Crystal record: Nb3Mo4 (R-3m)

This crystal was derived from Ta3Mo4 (R-3m) by replacing Ta by Nb.

How was it computed?
We optimised the atoms and lattice with plane-wave r2SCAN in our DFT code, keeping the symmetry. For comparison we relaxed it with PBEsol (our DFT code).

Computing times, on virtual CPUs of a shared AMD EPYC server
Method | k-points | One run
r2SCAN (our DFT code) | 10×10×10 | 80 s on 1 CPU
PBEsol (our DFT code) | 10×10×10 | 52 s on 1 CPU
mBEEF (VASP) | 10×10×10 | not given
SCAN (VASP) | 10×10×10 | not given
HSE06 (our DFT code) | 8×8×8 | 74 s on 8 CPUs
One run is the wall time to compute the 7-atom cell from scratch, at fixed geometry with those k-points, plus any analysis of its bands, orbitals and charges, which differs between methods.

The resistivity is only the part that phonons cause in a perfect, ordered crystal, by the Boltzmann equation with harmonic phonons and no thermal expansion. In tests, half of 74 compounds measured 1.1 to 2 times r2SCAN's value, or 1.2 to 2.1 times PBEsol's, in part from their defects. A quarter measured more, carbides often several times as much, and a few about a third less than was computed. The mean over directions is the inverse of the mean conductivity, and is near a polycrystal's value.

Where are the atoms?
data_Nb3Mo4
_symmetry_space_group_name_H-M 'R-3m'
_symmetry_Int_Tables_number 166
_cell_length_a 4.513
_cell_length_b 4.513
_cell_length_c 19.718
_cell_angle_alpha 90
_cell_angle_beta 90
_cell_angle_gamma 120
loop_
_atom_site_label
_atom_site_fract_x
_atom_site_fract_y
_atom_site_fract_z
Mo1 0 0 0.1461
Mo2 0 0 0.2839
Nb1 0 0 0
Nb2 0 0 0.4268

What is known of its stability?
At 0 K, r2SCAN finds no imaginary vibration in a supercell of 448 atoms.

What does the calculation predict?
Formation energy (eV/atom): r2SCAN gives −0.133, PBEsol gives −0.125
Volume per atom (Å³): r2SCAN gives 16.56, PBEsol gives 16.18
Resistivity from phonons at 300 K (mean over directions), in μΩ cm: r2SCAN gives 5.06, PBEsol gives 5.03
Bulk modulus (GPa): PBEsol gives 238

It has no band gap in r2SCAN, and the states at the Fermi level are mainly Mo d and Nb d. It has none in HSE06 either.